Relaxed structures: BC2N

One point defect at a time was put into strained BC2N: C vacancy (next to 2 C and 2 N); N vacancy; N interstitial. The perfect cell has 64 atoms. Its lattice was held, and the atoms relaxed.

A neutral C vacancy (next to 2 C and 2 N) in BC2N (P2221), under -0.8% of biaxial strain in the (010) plane, 64-atom cell, relaxed in PBEsol:
63
Lattice="0 0 -7.2772 7.106 0 -3.6386 0 -7.1173 3.6386" pbc="T T T"
C 6.202 -0.89 -9.097
N 7.101 -1.786 -8.214
B 4.445 -4.448 -7.277
B 6.198 -2.663 -7.264
B 0.898 -0.863 -7.262
B 2.688 -2.636 -7.233
B 4.427 -0.857 -7.241
C 1.684 -1.852 -6.383
N 7.101 -7.111 -6.341
C 5.33 -5.339 -6.345
N 3.556 -3.557 -6.333
N 7.105 -3.556 -6.331
C 5.316 -1.773 -6.322
N 7.104 -0.001 -6.336
C 4.453 -6.229 -5.467
C 6.205 -4.451 -5.461
C 2.661 -4.449 -5.474
C 6.19 -0.89 -5.458
C 0.904 -2.671 -5.435
C 4.447 -2.661 -5.418
C 5.336 -7.114 -4.587
N 3.553 -5.315 -4.61
N 7.101 -5.328 -4.585
C 1.778 -3.572 -4.579
C 5.347 -3.575 -4.577
N 7.104 -1.778 -4.58
C 5.316 -0.006 -4.594
N 3.624 -1.908 -4.491
B 0.898 -0.916 -3.654
B 4.427 -0.923 -3.674
B 2.685 -6.211 -3.634
B 6.213 -6.225 -3.641
B 0.896 -4.448 -3.639
B 4.452 -4.448 -3.639
B 2.685 -2.686 -3.643
B 6.213 -2.672 -3.636
N 3.624 -6.988 -2.786
C 1.778 -5.325 -2.698
C 5.347 -5.322 -2.7
N 3.553 -3.581 -2.667
N 7.101 -3.569 -2.693
C 1.785 -1.788 -2.701
C 5.336 -1.782 -2.69
N 3.552 -0.012 -2.703
C 4.447 -6.235 -1.86
C 0.904 -6.226 -1.843
C 2.661 -4.448 -1.803
C 6.205 -4.446 -1.816
C 0.904 -2.662 -1.817
C 4.453 -2.668 -1.811
C 2.649 -0.89 -1.819
C 1.684 -7.044 -0.895
N 3.556 -5.34 -0.944
N 7.105 -5.341 -0.946
C 5.33 -3.557 -0.932
C 1.769 -3.549 -0.925
N 3.552 -1.767 -0.936
B 2.688 -6.26 -0.044
B 6.198 -6.233 -0.013
B 0.888 -4.448 0
C 1.769 -5.348 0.925
C 0.904 -6.234 1.817
C 1.785 -7.109 2.701

A neutral N vacancy in BC2N (P2221), under -0.8% of biaxial strain in the (010) plane, 64-atom cell, spin-polarized, relaxed in PBEsol:
{"group": "C2", "cell": {"a": 14.212, "b": 7.277, "c": 10.057, "beta": 134.95}, "sites": [["B", "4c", 0.0001, 0.5018, 0.8761], ["B", "4c", 0.0002, 0, 0.3721], ["B", "4c", 0.0002, 0.5004, 0.3742], ["B", "4c", 0.0019, 0.0043, 0.1248], ["B", "4c", 0.248, 0.4999, 0.6239], ["B", "4c", 0.2482, 0.9991, 0.6228], ["B", "4c", 0.2497, 0.4993, 0.8734], ["B", "4c", 0.2499, 0.4996, 0.1252], ["C", "4c", 0, 0.3715, 0.249], ["C", "4c", 0.0005, 0.8697, 0.244], ["C", "4c", 0.1232, 0.2502, 0.6219], ["C", "4c", 0.1236, 0.2497, 0.8753], ["C", "4c", 0.124, 0.129, 0.4982], ["C", "4c", 0.124, 0.2508, 0.375], ["C", "4c", 0.1243, 0.7501, 0.8774], ["C", "4c", 0.1244, 0.6299, 0.4989], ["C", "4c", 0.1244, 0.7493, 0.3739], ["C", "4c", 0.1248, 0.1279, 0.0023], ["C", "4c", 0.1248, 0.6314, 0.0021], ["C", "4c", 0.1257, 0.7502, 0.6248], ["C", "4c", 0.1268, 0.2509, 0.126], ["C", "4c", 0.1393, 0.7437, 0.1404], ["C", "4c", 0.246, 0.3697, 0.7454], ["C", "4c", 0.2494, 0.8713, 0.7493], ["N", "2a", 0, 0.371, 0], ["N", "2b", 0, 0.3697, 0.5], ["N", "2b", 0, 0.8706, 0.5], ["N", "4c", 0.1247, 0.1293, 0.7508], ["N", "4c", 0.1248, 0.6303, 0.7507], ["N", "4c", 0.1258, 0.1295, 0.2492], ["N", "4c", 0.1271, 0.6301, 0.2514], ["N", "4c", 0.2498, 0.8701, 0.4993], ["N", "4c", 0.25, 0.8703, 0.0003]]}

A neutral N interstitial in BC2N (P2221), under -0.8% of biaxial strain in the (010) plane, 64-atom cell, spin-polarized, relaxed in PBEsol:
65
Lattice="0 0 -7.2772 7.106 0 -3.6386 0 -7.1173 3.6386" pbc="T T T"
N 5.538 -0.886 -9.092
C 6.804 -0.886 -9.092
B 4.461 -4.445 -7.273
B 6.217 -2.641 -7.309
B 0.957 -0.887 -7.306
B 6.217 -6.249 -7.237
B 4.356 -0.871 -7.224
C 5.324 -1.756 -6.354
C 5.323 -5.341 -6.318
N 3.555 -3.562 -6.339
N 7.093 -3.546 -6.334
C 1.797 -1.797 -6.348
N 7.088 -0.016 -6.347
C 2.639 -4.447 -5.454
C 0.983 -2.722 -5.452
C 4.446 -2.664 -5.473
C 2.627 -0.886 -5.454
C 6.19 -0.886 -5.454
C 4.357 -6.151 -5.444
C 6.192 -4.439 -5.448
N 3.505 -5.295 -4.594
N 7.092 -5.34 -4.586
C 1.796 -3.589 -4.58
C 5.314 -3.541 -4.564
N 0.211 -1.847 -4.568
N 3.507 -1.777 -4.614
N 7.088 -1.756 -4.561
C 5.324 -0.016 -4.554
C 5.083 -7.041 -4.541
B 6.174 -6.257 -3.672
B 4.356 -0.902 -3.684
B 2.645 -6.21 -3.635
B 0.888 -4.445 -3.635
B 4.424 -4.445 -3.635
B 2.645 -2.68 -3.634
B 6.174 -2.633 -3.597
B 0.957 -0.886 -3.602
N 3.507 -7.113 -2.655
N 0.211 -7.043 -2.701
C 1.796 -5.301 -2.689
C 5.314 -5.349 -2.705
N 3.505 -3.595 -2.676
N 7.092 -3.549 -2.684
C 1.792 -1.779 -2.671
C 5.083 -1.849 -2.728
C 0.983 -6.167 -1.817
C 4.446 -6.226 -1.796
C 6.192 -4.451 -1.821
C 2.639 -4.443 -1.815
C 0.891 -2.664 -1.806
C 4.357 -2.739 -1.826
C 2.648 -0.886 -1.815
C 5.323 -3.549 -0.951
C 1.797 -7.093 -0.921
N 3.555 -5.328 -0.93
N 7.093 -5.344 -0.935
C 1.754 -3.562 -0.93
N 3.513 -1.794 -0.93
B 2.652 -6.21 0.01
B 0.866 -4.445 0.004
B 2.652 -2.68 -0.001
N 3.513 -7.096 0.938
C 1.754 -5.327 0.938
C 0.891 -6.226 1.814
C 1.792 -7.11 2.679
